Relaxed structures: GeSi3

In GeSi3, a fraction x of the Ge atoms was replaced by C. Every composition used one cell of 16 atoms with 4 of these sites, and the atoms and the lattice relaxed.

Ge3CSi12 (Pm), relaxed in PBEsol (VASP):
{"group": "Pm", "cell": {"a": 6.551, "b": 3.778, "c": 12.53, "beta": 100.02}, "sites": [["C", "1a", 0.9322, 0, 0.8115], ["Ge", "1a", 0.1789, 0, 0.5688], ["Ge", "1b", 0.441, 0.5, 0.816], ["Ge", "1b", 0.6986, 0.5, 0.5725], ["Si", "1a", 0.1235, 0, 0.376], ["Si", "1a", 0.3722, 0, 0.1139], ["Si", "1a", 0.4368, 0, 0.3092], ["Si", "1a", 0.6666, 0, 0.8667], ["Si", "1a", 0.6942, 0, 0.0555], ["Si", "1a", 0.8817, 0, 0.6544], ["Si", "1b", 0.0827, 0.5, 0.8613], ["Si", "1b", 0.1749, 0.5, 0.0522], ["Si", "1b", 0.3766, 0.5, 0.6268], ["Si", "1b", 0.6282, 0.5, 0.3772], ["Si", "1b", 0.8743, 0.5, 0.1257], ["Si", "1b", 0.9375, 0.5, 0.3125]]}

GeCSi6 (Pm), relaxed in PBEsol (VASP):
{"group": "Pm", "cell": {"a": 6.37, "b": 3.65, "c": 12.168, "beta": 99.75}, "sites": [["C", "1a", 0.1737, 0, 0.5728], ["C", "1a", 0.9488, 0, 0.8004], ["Ge", "1b", 0.4421, 0.5, 0.808], ["Ge", "1b", 0.6843, 0.5, 0.57], ["Si", "1a", 0.1271, 0, 0.4114], ["Si", "1a", 0.372, 0, 0.1155], ["Si", "1a", 0.4176, 0, 0.3141], ["Si", "1a", 0.678, 0, 0.8583], ["Si", "1a", 0.7002, 0, 0.0558], ["Si", "1a", 0.9098, 0, 0.6384], ["Si", "1b", 0.0883, 0.5, 0.8558], ["Si", "1b", 0.1741, 0.5, 0.0482], ["Si", "1b", 0.3278, 0.5, 0.6146], ["Si", "1b", 0.6213, 0.5, 0.375], ["Si", "1b", 0.8861, 0.5, 0.1347], ["Si", "1b", 0.9486, 0.5, 0.3271]]}

CSi3 (Cm), relaxed in PBEsol (VASP):
{"group": "Cm", "cell": {"a": 5.775, "b": 3.34, "c": 12.021, "beta": 99.08}, "sites": [["C", "2a", 0.1943, 0, 0.5819], ["C", "2a", 0.429, 0.5, 0.789], ["Si", "2a", 0.1111, 0.5, 0.8362], ["Si", "2a", 0.1418, 0, 0.4223], ["Si", "2a", 0.1775, 0.5, 0.0346], ["Si", "2a", 0.3757, 0, 0.1317], ["Si", "2a", 0.3765, 0.5, 0.629], ["Si", "2a", 0.4439, 0, 0.3252]]}
